Relaxed structures: WSi2

In WSi2, every Si atom was replaced by Ge or As. Each began in the structure of WSi2, and the atoms and the lattice relaxed within its symmetry.

WGe2 (I4/mmm), held on the lattice of WSi2, relaxed in PBEsol (GPAW):
{"group": "I4/mmm", "cell": {"a": 3.206, "c": 7.828}, "sites": [["Ge", "4e", 0, 0, 0.3352], ["W", "2a", 0, 0, 0]]}
